Relaxed structures: Bi2Sb4SeTe8

Sheets with different numbers of layers were taken from layered Bi2Sb4SeTe8, stacked as in the bulk. Each sheet stands free in vacuum, and its atoms and in-plane lattice relaxed.

Bi2Sb4SeTe8 (C2/m), relaxed in rVV10:
{"group": "C2/m", "cell": {"a": 20.619, "b": 4.389, "c": 14.39, "beta": 128.1}, "sites": [["Bi", "4i", 0.0293, 0, 0.8731], ["Sb", "4i", 0.1342, 0.5, 0.4649], ["Sb", "4i", 0.1979, 0.5, 0.1995], ["Se", "2b", 0, 0.5, 0], ["Te", "4i", 0.0491, 0.5, 0.7377], ["Te", "4i", 0.1181, 0, 0.5983], ["Te", "4i", 0.1679, 0, 0.3344], ["Te", "4i", 0.2207, 0, 0.0746]]}

A sheet of Bi2Sb4SeTe8 (C2/m), 1 layer, relaxed in r2SCAN+D3(BJ):
15
Lattice="4.2676 0 0 -2.1338 11.1053 0 0 0 20.505" pbc="T T F"
Te 2.134 9.79 6.542
Te 2.134 2.459 6.603
Te 0 6.198 6.604
Sb 2.134 4.907 8.269
Sb 0 8.636 8.263
Bi 0 1.171 8.37
Te 2.134 7.387 10.245
Se 2.134 0 10.252
Te 0 3.718 10.26
Bi 2.134 9.934 12.135
Sb 2.134 2.47 12.242
Sb 0 6.199 12.236
Te 2.134 4.908 13.901
Te 0 8.647 13.902
Te 0 1.315 13.963

A sheet of Bi2Sb4SeTe8 (C2/m), 1 layer, relaxed in rVV10:
15
Lattice="4.3448 0 0 -2.1724 11.305 0 0 0 20.505" pbc="T T F"
Te 2.172 2.494 6.53
Te 0 6.317 6.526
Te 2.172 9.975 6.481
Sb 2.172 4.998 8.211
Sb 0 8.797 8.234
Bi 0 1.195 8.33
Te 2.172 7.517 10.25
Se 2.172 0 10.252
Te 0 3.788 10.255
Bi 2.172 10.11 12.175
Sb 2.172 2.508 12.271
Sb 0 6.307 12.293
Te 0 1.33 14.024
Te 2.172 4.988 13.979
Te 0 8.811 13.975

A sheet of Bi2Sb4SeTe8 (C2/m), 2 layers, relaxed in r2SCAN+D3(BJ):
30
Lattice="4.2751 0 0 -2.1375 11.1205 0 0 0 30.734" pbc="T T F"
Te 2.138 2.465 6.541
Te 0 6.207 6.546
Te 2.138 9.804 6.482
Sb 2.138 4.917 8.203
Sb 0 8.654 8.199
Bi 0 1.178 8.303
Se 2.138 0.003 10.182
Te 0 3.719 10.195
Te 2.138 7.397 10.175
Bi 2.138 9.951 12.056
Sb 2.138 2.479 12.169
Sb 0 6.211 12.151
Te 2.138 4.928 13.827
Te 0 8.655 13.819
Te 0 1.311 13.892
Te 0 11.068 16.842
Te 0 3.724 16.915
Te 2.138 7.451 16.907
Sb 0 6.168 18.583
Sb 2.138 9.9 18.565
Bi 2.138 2.428 18.679
Te 0 8.66 20.539
Se 0 1.256 20.552
Te 2.138 4.981 20.559
Bi 2.138 0.08 22.431
Sb 0 3.725 22.535
Sb 2.138 7.462 22.531
Te 0 6.172 24.188
Te 2.138 9.914 24.193
Te 2.138 2.575 24.252

A sheet of Bi2Sb4SeTe8 (C2/m), 2 layers, relaxed in rVV10:
30
Lattice="4.3651 0 0 -2.1826 11.3531 0 0 0 30.734" pbc="T T F"
Te 2.183 2.507 6.504
Te 0 6.346 6.506
Te 2.183 10.018 6.458
Sb 2.183 5.024 8.178
Sb 0 8.843 8.2
Bi 0 1.205 8.293
Se 2.183 0.003 10.211
Te 0 3.796 10.223
Te 2.183 7.547 10.208
Bi 2.183 10.156 12.116
Sb 2.183 2.526 12.229
Sb 0 6.336 12.232
Te 2.183 5.029 13.937
Te 0 8.844 13.918
Te 0 1.322 13.984
Te 0 3.794 16.816
Te 2.183 7.609 16.797
Te 0 11.316 16.75
Sb 0 6.302 18.503
Sb 2.183 10.112 18.505
Bi 2.183 2.481 18.618
Se 0 1.282 20.523
Te 2.183 5.091 20.527
Te 0 8.842 20.511
Bi 2.183 0.079 22.441
Sb 0 3.795 22.534
Sb 2.183 7.614 22.556
Te 0 6.292 24.228
Te 2.183 10.13 24.23
Te 2.183 2.62 24.276
